Relaxed structures: InN

Biaxial strain was applied to InN in the (0001) plane. Positive strain is tensile. The atoms and the rest of the lattice relaxed, so that the only stress is the imposed one.

InN (P63mc), relaxed in PW91 (GPAW):
{"group": "P6_3mc", "cell": {"a": 3.571, "c": 5.775}, "sites": [["In", "2b", "1/3", "2/3", 0.5018], ["N", "2b", "1/3", "2/3", 0.1232]]}

InN (P63mc), relaxed in PBE+D3 (SIESTA):
{"group": "P6_3mc", "cell": {"a": 3.587, "c": 5.805}, "sites": [["In", "2b", "1/3", "2/3", 0.5017], ["N", "2b", "1/3", "2/3", 0.1233]]}

InN (P63mc), +1% biaxial strain in the (0001) plane, relaxed in PBEsol (VASP):
{"group": "P6_3mc", "cell": {"a": 3.574, "c": 5.67}, "sites": [["In", "2b", "1/3", "2/3", 0.5039], ["N", "2b", "1/3", "2/3", 0.1211]]}

InN (P63mc), +1% biaxial strain in the (0001) plane, relaxed in PBE+D3 (SIESTA):
{"group": "P6_3mc", "cell": {"a": 3.623, "c": 5.76}, "sites": [["In", "2b", "1/3", "2/3", 0.5036], ["N", "2b", "1/3", "2/3", 0.1214]]}

InN (P63mc), +2% biaxial strain in the (0001) plane, relaxed in PBEsol (VASP):
{"group": "P6_3mc", "cell": {"a": 3.61, "c": 5.623}, "sites": [["In", "2b", "1/3", "2/3", 0.5059], ["N", "2b", "1/3", "2/3", 0.1191]]}

InN (P63mc), +2% biaxial strain in the (0001) plane, relaxed in PBE+D3 (SIESTA):
{"group": "P6_3mc", "cell": {"a": 3.659, "c": 5.714}, "sites": [["In", "2b", "1/3", "2/3", 0.5055], ["N", "2b", "1/3", "2/3", 0.1195]]}

InN (P63mc), +3% biaxial strain in the (0001) plane, relaxed in PBEsol (VASP):
{"group": "P6_3mc", "cell": {"a": 3.645, "c": 5.574}, "sites": [["In", "2b", "1/3", "2/3", 0.508], ["N", "2b", "1/3", "2/3", 0.117]]}

InN (P63mc), +3% biaxial strain in the (0001) plane, relaxed in PW91 (GPAW):
{"group": "P6_3mc", "cell": {"a": 3.678, "c": 5.647}, "sites": [["In", "2b", "1/3", "2/3", 0.5071], ["N", "2b", "1/3", "2/3", 0.1179]]}

InN (P63mc), +3% biaxial strain in the (0001) plane, relaxed in r2SCAN (VASP):
{"group": "P6_3mc", "cell": {"a": 3.658, "c": 5.587}, "sites": [["In", "2b", "1/3", "2/3", 0.5081], ["N", "2b", "1/3", "2/3", 0.1169]]}

InN (P63mc), +3% biaxial strain in the (0001) plane, relaxed in PBE+D3 (SIESTA):
{"group": "P6_3mc", "cell": {"a": 3.695, "c": 5.666}, "sites": [["In", "2b", "1/3", "2/3", 0.5074], ["N", "2b", "1/3", "2/3", 0.1176]]}

InN (P63mc), +3% biaxial strain in the (0001) plane, other dimensions held, relaxed in PBEsol (VASP):
{"group": "P6_3mc", "cell": {"a": 3.645, "c": 5.716}, "sites": [["In", "2b", "1/3", "2/3", 0.5048], ["N", "2b", "1/3", "2/3", 0.1202]]}

InN (P63mc), +3% biaxial strain in the (0001) plane, other dimensions held, relaxed in PBE+D3 (SIESTA):
{"group": "P6_3mc", "cell": {"a": 3.695, "c": 5.805}, "sites": [["In", "2b", "1/3", "2/3", 0.5045], ["N", "2b", "1/3", "2/3", 0.1205]]}
